Computed properties of La2Ni2O3N (Fmmm)

This crystal was modelled from LaNiO2 (P4/mmm) by replacing 25% of the O by N in an ordered pattern.

How was it computed?
We optimised the atoms and lattice with plane-wave r2SCAN, keeping the symmetry. For comparison we relaxed it with the hybrid HSE06 and PBEsol.

Computing times, on virtual CPUs of a shared Intel Xeon server
Method | k-points | One run
r2SCAN | 9×9×9 | 2 min on 2 CPUs
PBEsol | 9×9×9 | 2.9 min on 1 CPU
r2SCAN+rVV10 | 9×9×9 | 86 s on 2 CPUs
HSE06 | 7×7×7 | 2.2 min on 8 CPUs
PBEsol+DMFT (w2dynamics) | 8×8×8 | not given
One run is the wall time to compute the 8-atom cell from scratch, at fixed geometry with those k-points, plus any analysis of its bands, orbitals and charges, which differs between methods. DMFT's k-points and times are for primitive cells, which can have fewer atoms, and one run covers its bands and all the iterations of its loop.

r2SCAN tends to overstate a metal's moments. HSE06 tends to make a metal's bands too wide and its moments too large, so a GGA is often nearer to measurement. The density of states is a broadened average over interpolated bands, and can be 20% or more from the value at the Fermi level itself. The spins were started parallel, and another order may lie lower.

Where are the atoms?
data_La2Ni2O3N
_symmetry_space_group_name_H-M 'Fmmm'
_symmetry_Int_Tables_number 69
_cell_length_a 6.86
_cell_length_b 7.797
_cell_length_c 7.841
_cell_angle_alpha 90
_cell_angle_beta 90
_cell_angle_gamma 90
loop_
_atom_site_label
_atom_site_fract_x
_atom_site_fract_y
_atom_site_fract_z
N1 0 0 0.5
O1 0 0 0
O2 0 0.25 0.25
Ni1 0 0.2562 0
La1 0.25 0 0.25

What does the calculation predict?
Formation energy (eV/atom): r2SCAN gives −2.022, HSE06 gives −1.982, PBEsol gives −1.857
Spin moment per atom (μB): r2SCAN gives 0.17, HSE06 gives 0.12, PBEsol gives 0.06
Volume per atom (Å³): r2SCAN gives 13.11, HSE06 gives 13.06, PBEsol gives 12.68
Bulk modulus (GPa): PBEsol gives 170
Density of states within 0.4 eV of E_F (states/eV per atom): r2SCAN gives 0.29, HSE06 gives 0.13, PBEsol gives 0.54
Shear modulus (GPa): PBEsol gives 84

It has no band gap in r2SCAN. It has none in HSE06 either. Dynamical mean-field theory (PBEsol+DMFT in w2dynamics; U = 8.9 eV and J = 0.93 eV on Ni d; a static U of 6 eV on N p and 8 eV on O p; no 4f states) describes the paramagnet at 600 K. Such results depend on U and J, and some true Mott insulators stay metals. The paramagnet is a Fermi liquid. It has a mass enhancement of 2.0 and no large unscreened d moment.

What is known of its stability?
At 0 K, r2SCAN finds it unstable, with imaginary vibration at the zone centre (down to 103i cm⁻¹).